Relaxed structures: WMoS2Se2

In a sheet of WMoS2Se2, every W atom was replaced by Nb, Ta or Re. Each began in the structure of WMoS2Se2, and the atoms and the in-plane lattice relaxed within its symmetry.

A sheet of WMoS2Se2, relaxed in PBEsol (VASP):
6
Lattice="5.5474 0 0 0 3.2102 0 0 0 16.3759" pbc="T T F"
Se 3.693 0 6.502
S 0.928 1.605 6.642
Mo 1.816 0 8.189
W 4.659 1.605 8.189
S 0.928 1.605 9.736
Se 3.693 0 9.876

A sheet of NbMoS2Se2, relaxed in PBEsol (VASP):
6
Lattice="5.7001 0 0 0 3.2929 0 0 0 16.4104" pbc="T T F"
Se 3.767 0 6.522
S 0.983 1.646 6.677
Mo 1.865 0 8.205
Nb 4.784 1.646 8.205
S 0.983 1.646 9.733
Se 3.767 0 9.888

A sheet of TaMoS2Se2, relaxed in PBEsol (VASP):
6
Lattice="5.704 0 0 0 3.2978 0 0 0 16.4104" pbc="T T F"
Se 3.771 0 6.534
S 0.982 1.649 6.666
Mo 1.85 0 8.205
Ta 4.805 1.649 8.205
S 0.982 1.649 9.744
Se 3.771 0 9.876

A sheet of ReMoS2Se2, relaxed in PBEsol (VASP):
6
Lattice="5.6252 0 0 0 3.1376 0 0 0 16.376" pbc="T T F"
Se 3.728 0 6.581
S 0.947 1.569 6.554
Mo 1.719 0 8.188
Re 4.871 1.569 8.188
Se 3.728 0 9.795
S 0.947 1.569 9.822
